Relaxed structures: SbSe2

Biaxial strain was applied to SbSe2 in the (001) plane. Positive strain is tensile. The atoms and the rest of the lattice relaxed, so that the only stress is the imposed one.

SbSe2 (C2/m), relaxed in PBEsol+D3(BJ) (our DFT code) (doubtful: the result may have an error that comes from the set-up or the analysis):
{"group": "C2/m", "cell": {"a": 16.167, "b": 3.971, "c": 11.415, "beta": 127.71}, "sites": [["Sb", "4i", 0.1084, 0, 0.3862], ["Sb", "4i", 0.1979, 0, 0.0947], ["Se", "4i", 0.0351, 0.5, 0.9334], ["Se", "4i", 0.0882, 0.5, 0.5449], ["Se", "4i", 0.1533, 0, 0.8306], ["Se", "4i", 0.2124, 0.5, 0.3422]]}

SbSe2 (C2/m), -2% biaxial strain in the (001) plane, relaxed in HSE06+D3 (VASP) (doubtful: the result may have an error that comes from the set-up or the analysis):
{"group": "C2/m", "cell": {"a": 15.883, "b": 3.966, "c": 12.439, "beta": 123.62}, "sites": [["Sb", "4i", 0.121, 0, 0.428], ["Sb", "4i", 0.1831, 0, 0.0698], ["Se", "4i", 0.0303, 0.5, 0.9326], ["Se", "4i", 0.0887, 0.5, 0.5637], ["Se", "4i", 0.1663, 0, 0.8517], ["Se", "4i", 0.2072, 0.5, 0.3524]]}

SbSe2 (C2/m), -2% biaxial strain in the (001) plane, relaxed in rVV10 (VASP) (doubtful: the result may have an error that comes from the set-up or the analysis):
{"group": "C2/m", "cell": {"a": 16.399, "b": 4.07, "c": 12.423, "beta": 125.61}, "sites": [["Sb", "4i", 0.1172, 0, 0.4163], ["Sb", "4i", 0.1888, 0, 0.078], ["Se", "4i", 0.0319, 0.5, 0.9328], ["Se", "4i", 0.0903, 0.5, 0.56], ["Se", "4i", 0.1585, 0, 0.842], ["Se", "4i", 0.2064, 0.5, 0.3452]]}

SbSe2 (C2/m), -2% biaxial strain in the (001) plane, relaxed in r2SCAN+D3(BJ) (our DFT code) (doubtful: the result may have an error that comes from the set-up or the analysis):
{"group": "C2/m", "cell": {"a": 15.977, "b": 3.977, "c": 12.288, "beta": 123.75}, "sites": [["Sb", "4i", 0.1197, 0, 0.4226], ["Sb", "4i", 0.1838, 0, 0.0721], ["Se", "4i", 0.0303, 0.5, 0.9314], ["Se", "4i", 0.0887, 0.5, 0.5621], ["Se", "4i", 0.1657, 0, 0.8488], ["Se", "4i", 0.2091, 0.5, 0.351]]}

SbSe2 (C2/m), -1% biaxial strain in the (001) plane, relaxed in HSE06+D3 (VASP) (doubtful: the result may have an error that comes from the set-up or the analysis):
{"group": "C2/m", "cell": {"a": 16.045, "b": 4.006, "c": 12.381, "beta": 124.58}, "sites": [["Sb", "4i", 0.1206, 0, 0.4247], ["Sb", "4i", 0.1857, 0, 0.0724], ["Se", "4i", 0.0319, 0.5, 0.9347], ["Se", "4i", 0.0888, 0.5, 0.5607], ["Se", "4i", 0.1647, 0, 0.85], ["Se", "4i", 0.2066, 0.5, 0.3512]]}

SbSe2 (C2/m), -1% biaxial strain in the (001) plane, relaxed in rVV10 (VASP) (doubtful: the result may have an error that comes from the set-up or the analysis):
{"group": "C2/m", "cell": {"a": 16.566, "b": 4.111, "c": 12.374, "beta": 126.22}, "sites": [["Sb", "4i", 0.117, 0, 0.4138], ["Sb", "4i", 0.1904, 0, 0.0794], ["Se", "4i", 0.033, 0.5, 0.9344], ["Se", "4i", 0.0897, 0.5, 0.5571], ["Se", "4i", 0.1581, 0, 0.8407], ["Se", "4i", 0.2063, 0.5, 0.3446]]}

SbSe2 (C2/m), -1% biaxial strain in the (001) plane, relaxed in r2SCAN+D3(BJ) (our DFT code) (doubtful: the result may have an error that comes from the set-up or the analysis):
{"group": "C2/m", "cell": {"a": 16.139, "b": 4.017, "c": 12.242, "beta": 124.64}, "sites": [["Sb", "4i", 0.1193, 0, 0.4196], ["Sb", "4i", 0.1861, 0, 0.0741], ["Se", "4i", 0.0317, 0.5, 0.9333], ["Se", "4i", 0.0886, 0.5, 0.559], ["Se", "4i", 0.1643, 0, 0.8472], ["Se", "4i", 0.2087, 0.5, 0.35]]}

SbSe2 (C2/m), +1% biaxial strain in the (001) plane, relaxed in HSE06+D3 (VASP) (doubtful: the result may have an error that comes from the set-up or the analysis):
{"group": "C2/m", "cell": {"a": 16.369, "b": 4.087, "c": 12.279, "beta": 125.99}, "sites": [["Sb", "4i", 0.1203, 0, 0.4198], ["Sb", "4i", 0.1894, 0, 0.0758], ["Se", "4i", 0.0344, 0.5, 0.9383], ["Se", "4i", 0.088, 0.5, 0.5552], ["Se", "4i", 0.1634, 0, 0.8472], ["Se", "4i", 0.2058, 0.5, 0.3493]]}

SbSe2 (C2/m), +1% biaxial strain in the (001) plane, relaxed in rVV10 (VASP) (doubtful: the result may have an error that comes from the set-up or the analysis):
{"group": "C2/m", "cell": {"a": 16.9, "b": 4.194, "c": 12.306, "beta": 127.33}, "sites": [["Sb", "4i", 0.1171, 0, 0.41], ["Sb", "4i", 0.1931, 0, 0.0815], ["Se", "4i", 0.0349, 0.5, 0.9374], ["Se", "4i", 0.0883, 0.5, 0.5519], ["Se", "4i", 0.1579, 0, 0.8384], ["Se", "4i", 0.2057, 0.5, 0.3436]]}

SbSe2 (C2/m), +1% biaxial strain in the (001) plane, relaxed in r2SCAN+D3(BJ) (our DFT code) (doubtful: the result may have an error that comes from the set-up or the analysis):
{"group": "C2/m", "cell": {"a": 16.465, "b": 4.098, "c": 12.166, "beta": 126.06}, "sites": [["Sb", "4i", 0.1192, 0, 0.4149], ["Sb", "4i", 0.1897, 0, 0.0772], ["Se", "4i", 0.034, 0.5, 0.9368], ["Se", "4i", 0.0876, 0.5, 0.5534], ["Se", "4i", 0.1628, 0, 0.8445], ["Se", "4i", 0.2078, 0.5, 0.3484]]}

SbSe2 (C2/m), +2% biaxial strain in the (001) plane, relaxed in HSE06+D3 (VASP) (doubtful: the result may have an error that comes from the set-up or the analysis):
{"group": "C2/m", "cell": {"a": 16.531, "b": 4.128, "c": 12.251, "beta": 126.59}, "sites": [["Sb", "4i", 0.1204, 0, 0.4182], ["Sb", "4i", 0.1909, 0, 0.0769], ["Se", "4i", 0.0354, 0.5, 0.94], ["Se", "4i", 0.0874, 0.5, 0.5528], ["Se", "4i", 0.1632, 0, 0.8462], ["Se", "4i", 0.2051, 0.5, 0.3487]]}

SbSe2 (C2/m), +2% biaxial strain in the (001) plane, relaxed in rVV10 (VASP) (doubtful: the result may have an error that comes from the set-up or the analysis):
{"group": "C2/m", "cell": {"a": 17.068, "b": 4.236, "c": 12.285, "beta": 127.83}, "sites": [["Sb", "4i", 0.1172, 0, 0.4086], ["Sb", "4i", 0.1942, 0, 0.0823], ["Se", "4i", 0.0356, 0.5, 0.9388], ["Se", "4i", 0.0874, 0.5, 0.5497], ["Se", "4i", 0.1581, 0, 0.8375], ["Se", "4i", 0.2052, 0.5, 0.3432]]}

SbSe2 (C2/m), +2% biaxial strain in the (001) plane, relaxed in r2SCAN+D3(BJ) (our DFT code) (doubtful: the result may have an error that comes from the set-up or the analysis):
{"group": "C2/m", "cell": {"a": 16.627, "b": 4.139, "c": 12.141, "beta": 126.68}, "sites": [["Sb", "4i", 0.1192, 0, 0.4131], ["Sb", "4i", 0.1912, 0, 0.0784], ["Se", "4i", 0.035, 0.5, 0.9385], ["Se", "4i", 0.0869, 0.5, 0.5508], ["Se", "4i", 0.1625, 0, 0.8434], ["Se", "4i", 0.2072, 0.5, 0.3478]]}

SbSe2 (C2/m), +2% biaxial strain in the (001) plane, relaxed in PBEsol+D3(BJ) (our DFT code) (doubtful: the result may have an error that comes from the set-up or the analysis):
{"group": "C2/m", "cell": {"a": 16.496, "b": 4.051, "c": 11.402, "beta": 128.73}, "sites": [["Sb", "4i", 0.1089, 0, 0.3844], ["Sb", "4i", 0.2006, 0, 0.0967], ["Se", "4i", 0.0367, 0.5, 0.9366], ["Se", "4i", 0.0862, 0.5, 0.5403], ["Se", "4i", 0.1536, 0, 0.829], ["Se", "4i", 0.211, 0.5, 0.3414]]}

SbSe2 (C2/m), +2% biaxial strain in the (001) plane, other dimensions held, relaxed in HSE06+D3 (VASP) (doubtful: the result may have an error that comes from the set-up or the analysis):
{"group": "C2/m", "cell": {"a": 16.531, "b": 4.128, "c": 12.394, "beta": 125.87}, "sites": [["Sb", "4i", 0.1221, 0, 0.4229], ["Sb", "4i", 0.1889, 0, 0.0736], ["Se", "4i", 0.0351, 0.5, 0.9399], ["Se", "4i", 0.0872, 0.5, 0.5545], ["Se", "4i", 0.165, 0, 0.8488], ["Se", "4i", 0.2053, 0.5, 0.3505]]}

SbSe2 (C2/m), +2% biaxial strain in the (001) plane, other dimensions held, relaxed in rVV10 (VASP) (doubtful: the result may have an error that comes from the set-up or the analysis):
{"group": "C2/m", "cell": {"a": 17.068, "b": 4.236, "c": 12.424, "beta": 127.34}, "sites": [["Sb", "4i", 0.1189, 0, 0.4136], ["Sb", "4i", 0.1927, 0, 0.0795], ["Se", "4i", 0.0353, 0.5, 0.9388], ["Se", "4i", 0.0877, 0.5, 0.552], ["Se", "4i", 0.1593, 0, 0.8399], ["Se", "4i", 0.2047, 0.5, 0.3442]]}

SbSe2 (C2/m), +2% biaxial strain in the (001) plane, other dimensions held, relaxed in r2SCAN+D3(BJ) (our DFT code) (doubtful: the result may have an error that comes from the set-up or the analysis):
{"group": "C2/m", "cell": {"a": 16.628, "b": 4.139, "c": 12.285, "beta": 125.96}, "sites": [["Sb", "4i", 0.121, 0, 0.4182], ["Sb", "4i", 0.1892, 0, 0.0752], ["Se", "4i", 0.0345, 0.5, 0.9383], ["Se", "4i", 0.0869, 0.5, 0.5531], ["Se", "4i", 0.1644, 0, 0.8461], ["Se", "4i", 0.2072, 0.5, 0.3493]]}
